Computed properties of ErSc2Ga4 (I4/mmm)

This crystal was modelled from ErTi2Ga4 (I4/mmm) by replacing Ti by Sc.

How was it computed?
VASP relaxed the cell in PBEsol, with PBE PAW potentials (Sc_sv, Ga_d, Er), a 500 eV cutoff, Gaussian smearing of 0.1 eV. That geometry also served for r2SCAN (VASP). A copy was also relaxed with the machine-learned potential MACE-MPA-0.

Computing times, on virtual CPUs of a shared Intel Xeon server
Method | k-points | One run
PBEsol (VASP) | 9×9×9 | 21 min on 16 CPUs
r2SCAN (VASP) | 9×9×9 | 53 min on 8 CPUs
MACE-MPA-0 | n/a | under 1 s on 1 CPU
One run is the wall time to compute the 7-atom cell from scratch, at fixed geometry with those k-points, plus any analysis of its bands, orbitals and charges, which differs between methods.

In a related crystal, the formation energy and density of states at E_F still moved on a denser k-mesh. PBEsol: Without U the 4f levels lie too near the Fermi level. r2SCAN: Without U the 4f levels lie too near the Fermi level. The density of states is a broadened average over interpolated bands, and can be 20% or more from the value at the Fermi level itself. The spins were started parallel, and another order may lie lower.

Where are the atoms?
The crystal is tetragonal (I4/mmm). Its primitive cell in extended XYZ format, in Å:
7
Lattice="-3.3752 3.3752 2.9895 3.3752 -3.3752 2.9895 3.3752 3.3752 -2.9895" pbc="T T T"
Sc 0 3.375 1.495
Sc 3.375 0 1.495
Ga 2.071 2.071 0
Ga 1.304 1.304 2.99
Ga 1.304 -1.304 2.99
Ga -1.304 1.304 2.99
Er 0 0 0

What is known of its stability?
At 0 K, MACE-MPA-0 finds it unstable, with imaginary vibration at the zone centre (down to 35i cm⁻¹).

What does the calculation predict?
Formation energy (eV/atom): PBEsol gives −0.625, MACE-MPA-0 gives −0.614
Spin moment per atom (μB): PBEsol gives 0.35, r2SCAN gives 0.38
Volume per atom (Å³): PBEsol gives 19.46, MACE-MPA-0 gives 20.03
Density of states at E_F (states/eV per atom): PBEsol gives 1.58, r2SCAN gives 1.25

It has no band gap in PBEsol, and the states at the Fermi level are mainly Er f.